Monoclinic La6PSb5 from first principles

The starting structure is a calculated one from the Alexandria database (agm003678046).

The geometry is from r2SCAN (our DFT code, 500 eV cutoff) under symmetry constraints. Values from PBEsol (our DFT code) and the machine-learned potential MACE-MPA-0 follow a separate relaxation.

Computing times, on virtual CPUs of a shared AMD EPYC server
Method | k-points | One run
r2SCAN (our DFT code) | 5×5×4 | 1.8 min on 2 CPUs
r2SCAN (VASP) | 5×5×4 | not given
PBEsol (our DFT code) | 5×5×4 | 78 s on 1 CPU
r2SCAN+SOC (our DFT code) | 5×5×4 | 2.1 min on 4 CPUs
HSE06 (our DFT code) | 5×5×4 | 1.9 min on 8 CPUs
HSEsol (our DFT code) | 5×5×4 | 92 s on 8 CPUs
MACE-MPA-0 | n/a | under 1 s on 1 CPU
One run is the wall time to compute the 12-atom cell from scratch, at fixed geometry with those k-points, plus any analysis of its bands, orbitals and charges, which differs between methods.

The formation energy's elemental references include orthorhombic P. The density of states is a broadened average over interpolated bands, and can be 20% or more from the value at the Fermi level itself.

Property | r2SCAN | PBEsol | MACE-MPA-0
Formation energy (eV/atom) | −1.560 | −1.285 | −1.310
Volume per atom (Å³) | 34.04 | 32.36 | 33.94
Bulk modulus (GPa) | n/a | 60 | 51
Density of states within 0.4 eV of E_F (states/eV per atom) | 0.12 | 0.23 | n/a
Shear modulus (GPa) | n/a | 33 | 32
Debye temperature from elasticity (K) | n/a | 236 | 234
Highest phonon at Γ (cm⁻¹) | n/a | 192 | 170

It has no band gap in r2SCAN, and the states at the Fermi level are mainly La d and Sb p. It has none in HSE06 or HSEsol either.

At 0 K, PBEsol finds no imaginary vibration at the zone centre.

data_La6PSb5
_symmetry_space_group_name_H-M 'C2/m'
_symmetry_Int_Tables_number 12
_cell_length_a 7.944
_cell_length_b 13.75
_cell_length_c 7.936
_cell_angle_alpha 90
_cell_angle_beta 109.51
_cell_angle_gamma 90
loop_
_atom_site_label
_atom_site_fract_x
_atom_site_fract_y
_atom_site_fract_z
P1 0 0.5 0.5
Sb1 0 0 0
Sb2 0 0.3297 0
Sb3 0 0.1661 0.5
La1 0.7391 0 0.2561
La2 0.2589 0.1604 0.2576